Computed properties of Ti2ZrMoSi4 (Pm)

The starting structure is that of TiSi (Pnma), with 1/4 of the Ti replaced by Mo and 1/4 of the Ti replaced by Zr in one ordered arrangement.

How was it computed?
VASP relaxed the cell in PBE, with PBE PAW potentials (Si, Ti_sv, Zr_sv, Mo_sv), a 450 eV cutoff, Gaussian smearing of 0.1 eV. A copy was also relaxed with the machine-learned potential MACE-MPA-0.

Computing times, on virtual CPUs of a shared server
Method | k-points | One run
PBE (VASP) | 8×11×6 | 3.3 min on 2 CPUs
r2SCAN (VASP) | 8×11×6 | 3.2 min on 6 CPUs
MACE-MPA-0 | n/a | under 1 s on 1 CPU
One run is the wall time to compute the 8-atom cell from scratch, at fixed geometry with those k-points, plus any analysis of its bands, orbitals and charges, which differs between methods.

The density of states is a broadened average over interpolated bands, and can be 20% or more from the value at the Fermi level itself. The k-mesh alone can make changes of about 3% in the density of states, so its trend here is hardly resolved.

Where are the atoms?
The crystal is monoclinic (Pm). Its primitive cell in POSCAR format:
Ti2ZrMoSi4
1.0
5.0599 0 0
0 -3.7053 0
0.1528 0 -6.5728
Si Ti Zr Mo
4 2 1 1
Direct
0.8588 0.5 0.5394
0.1371 0 0.4449
0.3551 0 0.9676
0.648 0.5 0.0478
0.627 0 0.3232
0.1306 0.5 0.1766
0.369 0.5 0.676
0.8744 0 0.8244

What is known of its stability?
At 0 K, MACE-MPA-0 finds no imaginary vibration in a supercell of 64 atoms.

What does the calculation predict?
Method | Formation energy (eV/atom) | Volume per atom (Å³) | Bulk modulus (GPa) | Density of states at E_F (states/eV per atom)
PBE | −0.645 | 15.40 | n/a | 0.57
MACE-MPA-0 | −0.679 | 15.31 | 156 | n/a

It has no band gap in PBE, and the states at the Fermi level are mainly Ti d and Mo d.